Tetragonal Ru5Pt4Mn from first principles

Ru5Pt4Mn was built from Fe5Pt4Ni (P4/mmm; itself made from FePt by substitution) by replacing Ni by Mn, then replacing Fe by Ru.

Structure relaxed by PBEsol in our DFT code. Relaxed separately: the hybrid HSE06 (our DFT code) and the machine-learned potential MACE-MPA-0.

Computing times, on virtual CPUs of a shared AMD EPYC server
Method | k-points | One run
PBEsol (our DFT code) | 11×11×2 | 49 s on 1 CPU
r2SCAN (VASP) | 11×11×2 | not given
HSE06 (our DFT code) | 10×10×2 | 39 s on 6 CPUs
MACE-MPA-0 | n/a | under 1 s on 1 CPU
One run is the wall time to compute the 10-atom cell from scratch, at fixed geometry with those k-points, plus any analysis of its bands, orbitals and charges, which differs between methods.

PBEsol: This metal's phonons change too much with the k-mesh or smearing to give. The properties listed below are for a state without spin. A further run found that under PBEsol a magnetic state lies lower, so the missing moment comes from the set-up and isn't that functional's prediction. Bulk Ru5Pt4Mn was computed without spin, since parallel spins gain little or nothing in it. At its relaxed geometry under PBEsol, an antiparallel start keeps its moments and ends about 80 meV per magnetic atom lower, so the moment, gap and stability given are not the ground state's. The formation energy's elemental references include antiferromagnetic fcc Mn. HSE06 tends to make a metal's bands too wide and its moments too large, so a GGA is often nearer to measurement. The density of states is a broadened average over interpolated bands, and can be 20% or more from the value at the Fermi level itself.

The crystal is tetragonal (P4/mmm). Its primitive cell in fractional coordinates:
a, b, c = 2.68, 2.68, 19.063 Å; α, β, γ = 90°, 90°, 90°
Ru 0 0 0
Ru 0 0 0.205
Ru 0 0 0.4127
Ru 0 0 0.5873
Ru 0 0 0.795
Mn 0.5 0.5 0.5
Pt 0.5 0.5 0.1024
Pt 0.5 0.5 0.3067
Pt 0.5 0.5 0.6933
Pt 0.5 0.5 0.8976

Property | PBEsol | HSE06 | MACE-MPA-0
Formation energy (eV/atom) | 0.052 | 0.290 | 0.049
Volume per atom (Å³) | 13.70 | 13.65 | 14.29
Bulk modulus (GPa) | 319 | n/a | 277
Density of states at E_F (states/eV per atom) | 1.31 | 0.82 | n/a
Shear modulus (GPa) | 170 | n/a | 142
Debye temperature from elasticity (K) | 448 | n/a | 413

It has no band gap in PBEsol, and the states at the Fermi level are mainly Ru d and Pt d. It has none in HSE06 either.

At 0 K, PBEsol finds no imaginary vibration at the zone centre. In PBEsol it is unstable against its elements, as long as it has no moment.